Relaxed structures: Nb4CNS2

Shear strain was applied to Nb4CNS2 between [1-100] and [0001]. The strain is the decrease of the right angle between them, in hundredths of a radian. Only the atoms relaxed in the strained cells.

Nb4CNS2 (P-3m1), +1.2% shear strain between [1-100] and [0001], relaxed in PBE (VASP):
{"group": "C2/m", "cell": {"a": 5.753, "b": 3.321, "c": 11.496, "beta": 90.69}, "sites": [["C", "2c", 0, 0, 0.5], ["N", "2a", 0, 0, 0], ["Nb", "4i", 0.1652, 0.5, 0.4044], ["Nb", "4i", 0.1671, 0.5, 0.0912], ["S", "4i", 0.1672, 0.5, 0.7529]]}

Nb4CNS2 (P-3m1), +2.4% shear strain between [1-100] and [0001], relaxed in PBE (VASP):
{"group": "C2/m", "cell": {"a": 5.753, "b": 3.321, "c": 11.496, "beta": 91.38}, "sites": [["C", "2c", 0, 0, 0.5], ["N", "2a", 0, 0, 0], ["Nb", "4i", 0.1636, 0.5, 0.4044], ["Nb", "4i", 0.1674, 0.5, 0.0912], ["S", "4i", 0.1679, 0.5, 0.7528]]}

Nb4CNS2 (P-3m1), +3.6% shear strain between [1-100] and [0001], relaxed in PBE (VASP):
{"group": "C2/m", "cell": {"a": 5.754, "b": 3.321, "c": 11.497, "beta": 92.06}, "sites": [["C", "2c", 0, 0, 0.5], ["N", "2a", 0, 0, 0], ["Nb", "4i", 0.1621, 0.5, 0.4044], ["Nb", "4i", 0.1676, 0.5, 0.0911], ["S", "4i", 0.169, 0.5, 0.7527]]}
